Relaxed structures: KCNS

In KCNS, every K atom was replaced by Na, Rb or Cs. Each began in the structure of KCNS, and the atoms and the lattice relaxed within its symmetry.

NaCNS (Pbcm), relaxed in PBEsol (VASP):
{"group": "Pbcm", "cell": {"a": 7.409, "b": 5.648, "c": 6.684}, "sites": [["C", "4d", 0.2205, 0.7366, 0.75], ["N", "4d", 0.1134, 0.5779, 0.75], ["Na", "4c", 0.1352, 0.25, 0], ["S", "4d", 0.3633, 0.5472, 0.25]]}

NaCNS (Pbcm), relaxed in LDA (SIESTA):
{"group": "Pbcm", "cell": {"a": 7.174, "b": 5.543, "c": 6.43}, "sites": [["C", "4d", 0.2245, 0.7396, 0.75], ["N", "4d", 0.1099, 0.5776, 0.75], ["Na", "4c", 0.1341, 0.25, 0], ["S", "4d", 0.3751, 0.5396, 0.25]]}

RbCNS (Pbcm), relaxed in PBEsol (VASP):
{"group": "Pbcm", "cell": {"a": 6.799, "b": 6.768, "c": 7.915}, "sites": [["C", "4d", 0.2366, 0.7126, 0.75], ["N", "4d", 0.1151, 0.5857, 0.75], ["Rb", "4c", 0.198, 0.25, 0], ["S", "4d", 0.4013, 0.6129, 0.25]]}

RbCNS (Pbcm), relaxed in LDA (SIESTA):
{"group": "Pbcm", "cell": {"a": 6.586, "b": 6.635, "c": 7.576}, "sites": [["C", "4d", 0.2379, 0.7145, 0.75], ["N", "4d", 0.1114, 0.5814, 0.75], ["Rb", "4c", 0.1924, 0.25, 0], ["S", "4d", 0.4092, 0.6055, 0.25]]}

CsCNS (Pbcm), relaxed in PBEsol (VASP):
{"group": "Pbcm", "cell": {"a": 6.991, "b": 7.003, "c": 8.436}, "sites": [["C", "4d", 0.2405, 0.7134, 0.75], ["Cs", "4c", 0.1991, 0.25, 0], ["N", "4d", 0.1224, 0.5907, 0.75], ["S", "4d", 0.4005, 0.6174, 0.25]]}

CsCNS (Pbcm), relaxed in r2SCAN (VASP):
{"group": "Pbcm", "cell": {"a": 7.041, "b": 7.148, "c": 8.554}, "sites": [["C", "4d", 0.2388, 0.7102, 0.75], ["Cs", "4c", 0.1971, 0.25, 0], ["N", "4d", 0.1239, 0.5891, 0.75], ["S", "4d", 0.3953, 0.6222, 0.25]]}

CsCNS (Pbcm), relaxed in LDA (SIESTA):
{"group": "Pbcm", "cell": {"a": 6.746, "b": 6.815, "c": 8.154}, "sites": [["C", "4d", 0.2439, 0.7171, 0.75], ["Cs", "4c", 0.1918, 0.25, 0], ["N", "4d", 0.1205, 0.5874, 0.75], ["S", "4d", 0.4107, 0.6067, 0.25]]}

RbCNS (Pbcm), held on the lattice of KCNS, relaxed in PBEsol (VASP):
{"group": "Pbcm", "cell": {"a": 6.661, "b": 6.57, "c": 7.494}, "sites": [["C", "4d", 0.2383, 0.7156, 0.75], ["N", "4d", 0.1125, 0.5867, 0.75], ["Rb", "4c", 0.1959, 0.25, 0], ["S", "4d", 0.4081, 0.6074, 0.25]]}

RbCNS (Pbcm), held on the lattice of KCNS, relaxed in LDA (SIESTA):
{"group": "Pbcm", "cell": {"a": 6.45, "b": 6.449, "c": 7.139}, "sites": [["C", "4d", 0.24, 0.717, 0.75], ["N", "4d", 0.1098, 0.5816, 0.75], ["Rb", "4c", 0.1908, 0.25, 0], ["S", "4d", 0.4155, 0.6002, 0.25]]}
